Relaxed structures: BaTb2PdO5

Films of BaTb2PdO5 with (101) faces were cut to different thicknesses. Each has the bulk's composition, and bare surfaces. The in-plane lattice was held at the bulk's, and all atoms relaxed.

BaTb2PdO5 (P4/mbm), spin-polarized, relaxed in PBEsol:
{"group": "P4/mbm", "cell": {"a": 6.505, "c": 5.837}, "sites": [["Ba", "2a", 0, 0, 0], ["O", "2b", 0, 0, 0.5], ["O", "8k", 0.1418, 0.3582, 0.2563], ["Pd", "2d", 0, 0.5, 0], ["Tb", "4h", 0.1748, 0.6748, 0.5]]}

The (101) surface of BaTb2PdO5 (P4/mbm), 4.3 Å film, spin-polarized, relaxed in PBEsol:
18
Lattice="6.5046 0 0 0 8.7395 0 0 0 16.6913" pbc="T T F"
Tb 5.156 8.438 6.792
O 5.916 1.741 6.877
O 4.402 6.464 6.981
O 3.31 0.63 7.348
Pd 3.3 4.825 7.303
Ba 6.412 4.84 7.444
O 0.704 7.866 7.469
O 2.037 3.315 7.66
Tb 1.286 1.283 7.981
Tb 4.538 2.081 8.71
O 5.289 0.049 9.032
O 3.956 4.238 9.222
Ba 3.16 7.264 9.247
O 0.057 2.734 9.343
Pd 0.048 7.278 9.389
O 1.15 5.64 9.71
O 2.664 1.623 9.814
Tb 1.904 3.666 9.9
